Relaxed structures: TiAl2

In TiAl2, one Ti atom in 12 was replaced by In or Sb. All runs used one cell of 36 atoms, in which the atoms and the lattice relaxed.

In substituting for Ti in TiAl2 (Cmmm), 1 in 12, relaxed in r2SCAN:
{"group": "Amm2", "cell": {"a": 8.025, "b": 11.834, "c": 12.1}, "sites": [["Al", "2a", 0, 0, 0.3354], ["Al", "2b", 0.5, 0, 0.3333], ["Al", "4c", 0.2496, 0, 0.1611], ["Al", "4c", 0.2526, 0, 0.834], ["Al", "4c", 0.2619, 0, 0.5021], ["Al", "4d", 0, 0.169, 0.8343], ["Al", "4e", 0.5, 0.1669, 0.8343], ["Al", "8f", 0.2488, 0.166, 0.0062], ["Al", "8f", 0.2496, 0.1673, 0.3335], ["Al", "8f", 0.2582, 0.1708, 0.6618], ["In", "2a", 0, 0, 0.6615], ["Ti", "2a", 0, 0, 0.9875], ["Ti", "2b", 0.5, 0, 0.6795], ["Ti", "2b", 0.5, 0, 0.9917], ["Ti", "4d", 0, 0.1648, 0.1773], ["Ti", "4d", 0, 0.1656, 0.4915], ["Ti", "4e", 0.5, 0.1629, 0.1776], ["Ti", "4e", 0.5, 0.1689, 0.4903]]}

In substituting for Ti in TiAl2 (Cmmm), 1 in 12, relaxed in PBEsol:
{"group": "Amm2", "cell": {"a": 7.986, "b": 11.802, "c": 12.082}, "sites": [["Al", "2a", 0, 0, 0.3357], ["Al", "2b", 0.5, 0, 0.3334], ["Al", "4c", 0.2498, 0, 0.161], ["Al", "4c", 0.2522, 0, 0.8339], ["Al", "4c", 0.2629, 0, 0.5022], ["Al", "4d", 0, 0.1686, 0.8343], ["Al", "4e", 0.5, 0.1669, 0.8342], ["Al", "8f", 0.2488, 0.1659, 0.0066], ["Al", "8f", 0.2497, 0.1673, 0.3335], ["Al", "8f", 0.2584, 0.1709, 0.6615], ["In", "2a", 0, 0, 0.6601], ["Ti", "2a", 0, 0, 0.9882], ["Ti", "2b", 0.5, 0, 0.6799], ["Ti", "2b", 0.5, 0, 0.9914], ["Ti", "4d", 0, 0.1641, 0.1776], ["Ti", "4d", 0, 0.1656, 0.4911], ["Ti", "4e", 0.5, 0.1627, 0.1778], ["Ti", "4e", 0.5, 0.1694, 0.4902]]}

In substituting for Ti in TiAl2 (Cmmm), 1 in 12, relaxed in r2SCAN+SOC:
{"group": "Amm2", "cell": {"a": 8.024, "b": 11.835, "c": 12.094}, "sites": [["Al", "2a", 0, 0, 0.3354], ["Al", "2b", 0.5, 0, 0.3334], ["Al", "4c", 0.2497, 0, 0.161], ["Al", "4c", 0.2526, 0, 0.834], ["Al", "4c", 0.2619, 0, 0.5022], ["Al", "4d", 0, 0.169, 0.8343], ["Al", "4e", 0.5, 0.1669, 0.8343], ["Al", "8f", 0.2488, 0.166, 0.0061], ["Al", "8f", 0.2496, 0.1672, 0.3335], ["Al", "8f", 0.2582, 0.1708, 0.662], ["In", "2a", 0, 0, 0.6614], ["Ti", "2a", 0, 0, 0.9875], ["Ti", "2b", 0.5, 0, 0.6795], ["Ti", "2b", 0.5, 0, 0.9916], ["Ti", "4d", 0, 0.1648, 0.1773], ["Ti", "4d", 0, 0.1655, 0.4915], ["Ti", "4e", 0.5, 0.1629, 0.1776], ["Ti", "4e", 0.5, 0.1689, 0.4904]]}

In substituting for Ti in TiAl2 (Cmmm), 1 in 12, relaxed in HSE12s:
{"group": "Amm2", "cell": {"a": 8.062, "b": 11.797, "c": 12.037}, "sites": [["Al", "2a", 0, 0, 0.3356], ["Al", "2b", 0.5, 0, 0.333], ["Al", "4c", 0.2491, 0, 0.1604], ["Al", "4c", 0.2535, 0, 0.8342], ["Al", "4c", 0.2621, 0, 0.5026], ["Al", "4d", 0, 0.1703, 0.8348], ["Al", "4e", 0.5, 0.167, 0.8348], ["Al", "8f", 0.2486, 0.166, 0.0063], ["Al", "8f", 0.2493, 0.1672, 0.3334], ["Al", "8f", 0.2594, 0.171, 0.6614], ["In", "2a", 0, 0, 0.6614], ["Ti", "2a", 0, 0, 0.9862], ["Ti", "2b", 0.5, 0, 0.6791], ["Ti", "2b", 0.5, 0, 0.9935], ["Ti", "4d", 0, 0.1659, 0.4925], ["Ti", "4d", 0, 0.1662, 0.1765], ["Ti", "4e", 0.5, 0.1624, 0.1767], ["Ti", "4e", 0.5, 0.1686, 0.4907]]}

In substituting for Ti in TiAl2 (Cmmm), 1 in 12, relaxed in HSE06:
{"group": "Amm2", "cell": {"a": 8.05, "b": 11.813, "c": 12.068}, "sites": [["Al", "2a", 0, 0, 0.3357], ["Al", "2b", 0.5, 0, 0.333], ["Al", "4c", 0.2492, 0, 0.1603], ["Al", "4c", 0.2535, 0, 0.8341], ["Al", "4c", 0.2626, 0, 0.5027], ["Al", "4d", 0, 0.1702, 0.8347], ["Al", "4e", 0.5, 0.167, 0.8348], ["Al", "8f", 0.2487, 0.166, 0.0065], ["Al", "8f", 0.2494, 0.1672, 0.3334], ["Al", "8f", 0.2595, 0.1711, 0.6613], ["In", "2a", 0, 0, 0.6612], ["Ti", "2a", 0, 0, 0.9856], ["Ti", "2b", 0.5, 0, 0.6797], ["Ti", "2b", 0.5, 0, 0.993], ["Ti", "4d", 0, 0.1658, 0.4923], ["Ti", "4d", 0, 0.166, 0.177], ["Ti", "4e", 0.5, 0.1622, 0.1771], ["Ti", "4e", 0.5, 0.1687, 0.4903]]}

Sb substituting for Ti in TiAl2 (Cmmm), 1 in 12, relaxed in r2SCAN:
{"group": "Amm2", "cell": {"a": 8.006, "b": 11.85, "c": 12.166}, "sites": [["Al", "2a", 0, 0, 0.3338], ["Al", "2b", 0.5, 0, 0.3328], ["Al", "4c", 0.2459, 0, 0.8333], ["Al", "4c", 0.2511, 0, 0.1619], ["Al", "4c", 0.2665, 0, 0.5], ["Al", "4d", 0, 0.167, 0.8357], ["Al", "4e", 0.5, 0.1657, 0.8343], ["Al", "8f", 0.2488, 0.1657, 0.007], ["Al", "8f", 0.2495, 0.1679, 0.3337], ["Al", "8f", 0.2568, 0.1706, 0.6627], ["Sb", "2a", 0, 0, 0.6477], ["Ti", "2a", 0, 0, 0.9928], ["Ti", "2b", 0.5, 0, 0.6804], ["Ti", "2b", 0.5, 0, 0.9918], ["Ti", "4d", 0, 0.1639, 0.1783], ["Ti", "4d", 0, 0.1651, 0.4915], ["Ti", "4e", 0.5, 0.1632, 0.1782], ["Ti", "4e", 0.5, 0.1704, 0.4903]]}

Sb substituting for Ti in TiAl2 (Cmmm), 1 in 12, relaxed in PBEsol:
{"group": "Amm2", "cell": {"a": 7.968, "b": 11.818, "c": 12.149}, "sites": [["Al", "2a", 0, 0, 0.3343], ["Al", "2b", 0.5, 0, 0.3327], ["Al", "4c", 0.2462, 0, 0.8335], ["Al", "4c", 0.2509, 0, 0.1616], ["Al", "4c", 0.2674, 0, 0.5004], ["Al", "4d", 0, 0.1671, 0.8357], ["Al", "4e", 0.5, 0.1658, 0.8343], ["Al", "8f", 0.2488, 0.1657, 0.0074], ["Al", "8f", 0.2496, 0.1678, 0.3338], ["Al", "8f", 0.2572, 0.1708, 0.6622], ["Sb", "2a", 0, 0, 0.6476], ["Ti", "2a", 0, 0, 0.9927], ["Ti", "2b", 0.5, 0, 0.6808], ["Ti", "2b", 0.5, 0, 0.9918], ["Ti", "4d", 0, 0.1637, 0.1785], ["Ti", "4d", 0, 0.1651, 0.4913], ["Ti", "4e", 0.5, 0.163, 0.1783], ["Ti", "4e", 0.5, 0.1708, 0.49]]}

Sb substituting for Ti in TiAl2 (Cmmm), 1 in 12, relaxed in r2SCAN+SOC:
{"group": "Amm2", "cell": {"a": 8.007, "b": 11.852, "c": 12.161}, "sites": [["Al", "2a", 0, 0, 0.334], ["Al", "2b", 0.5, 0, 0.3328], ["Al", "4c", 0.2459, 0, 0.8332], ["Al", "4c", 0.251, 0, 0.1619], ["Al", "4c", 0.2667, 0, 0.5001], ["Al", "4d", 0, 0.167, 0.8354], ["Al", "4e", 0.5, 0.1658, 0.8343], ["Al", "8f", 0.2488, 0.1657, 0.0071], ["Al", "8f", 0.2495, 0.1679, 0.3338], ["Al", "8f", 0.2569, 0.1706, 0.6627], ["Sb", "2a", 0, 0, 0.6474], ["Ti", "2a", 0, 0, 0.9927], ["Ti", "2b", 0.5, 0, 0.6804], ["Ti", "2b", 0.5, 0, 0.9918], ["Ti", "4d", 0, 0.1638, 0.1783], ["Ti", "4d", 0, 0.1653, 0.4916], ["Ti", "4e", 0.5, 0.1631, 0.1783], ["Ti", "4e", 0.5, 0.1704, 0.4903]]}

Sb substituting for Ti in TiAl2 (Cmmm), 1 in 12, relaxed in HSE12s:
{"group": "Amm2", "cell": {"a": 8.04, "b": 11.81, "c": 12.108}, "sites": [["Al", "2a", 0, 0, 0.333], ["Al", "2b", 0.5, 0, 0.3325], ["Al", "4c", 0.2463, 0, 0.8335], ["Al", "4c", 0.2509, 0, 0.1613], ["Al", "4c", 0.267, 0, 0.5006], ["Al", "4d", 0, 0.1672, 0.8357], ["Al", "4e", 0.5, 0.1655, 0.8349], ["Al", "8f", 0.2488, 0.1656, 0.0074], ["Al", "8f", 0.2493, 0.168, 0.3337], ["Al", "8f", 0.2579, 0.1706, 0.6624], ["Sb", "2a", 0, 0, 0.6459], ["Ti", "2a", 0, 0, 0.9925], ["Ti", "2b", 0.5, 0, 0.6801], ["Ti", "2b", 0.5, 0, 0.9935], ["Ti", "4d", 0, 0.1648, 0.1775], ["Ti", "4d", 0, 0.1653, 0.4921], ["Ti", "4e", 0.5, 0.1628, 0.1776], ["Ti", "4e", 0.5, 0.1699, 0.491]]}

Sb substituting for Ti in TiAl2 (Cmmm), 1 in 12, relaxed in HSE06:
{"group": "Amm2", "cell": {"a": 8.03, "b": 11.828, "c": 12.14}, "sites": [["Al", "2a", 0, 0, 0.333], ["Al", "2b", 0.5, 0, 0.3325], ["Al", "4c", 0.2462, 0, 0.8335], ["Al", "4c", 0.251, 0, 0.1613], ["Al", "4c", 0.2674, 0, 0.5007], ["Al", "4d", 0, 0.1671, 0.8357], ["Al", "4e", 0.5, 0.1656, 0.8349], ["Al", "8f", 0.2489, 0.1656, 0.0076], ["Al", "8f", 0.2493, 0.1679, 0.3337], ["Al", "8f", 0.2581, 0.1707, 0.6623], ["Sb", "2a", 0, 0, 0.6458], ["Ti", "2a", 0, 0, 0.9921], ["Ti", "2b", 0.5, 0, 0.6807], ["Ti", "2b", 0.5, 0, 0.9931], ["Ti", "4d", 0, 0.1647, 0.178], ["Ti", "4d", 0, 0.1652, 0.4918], ["Ti", "4e", 0.5, 0.1628, 0.1781], ["Ti", "4e", 0.5, 0.17, 0.4905]]}
